Relaxed structures: SiO2

Biaxial strain was applied to SiO2 in the (001) plane. Positive strain is tensile. The atoms and the rest of the lattice relaxed, so that the only stress is the imposed one.

SiO2 (P41212), -1.2% biaxial strain in the (001) plane, relaxed in PBE (VASP):
{"group": "P4_12_12", "cell": {"a": 5.03, "c": 7.092}, "sites": [["O", "8b", 0.1021, 0.2398, 0.8226], ["Si", "4a", 0.2019, 0.7981, 0.25]]}

SiO2 (P41212), +1.2% biaxial strain in the (001) plane, relaxed in PBE (VASP):
{"group": "P4_12_12", "cell": {"a": 5.153, "c": 7.136}, "sites": [["O", "8b", 0.0809, 0.2432, 0.8315], ["Si", "4a", 0.2119, 0.7881, 0.25]]}

SiO2 (P41212), +2.4% biaxial strain in the (001) plane, relaxed in PBE (VASP):
{"group": "P4_12_12", "cell": {"a": 5.214, "c": 7.163}, "sites": [["O", "8b", 0.0685, 0.245, 0.8374], ["Si", "4a", 0.2178, 0.7822, 0.25]]}

SiO2 (P41212), +2.4% biaxial strain in the (001) plane, other dimensions held, relaxed in PBE (VASP):
{"group": "P4_12_12", "cell": {"a": 5.214, "c": 7.11}, "sites": [["O", "8b", 0.0713, 0.2446, 0.8354], ["Si", "4a", 0.2163, 0.7837, 0.25]]}
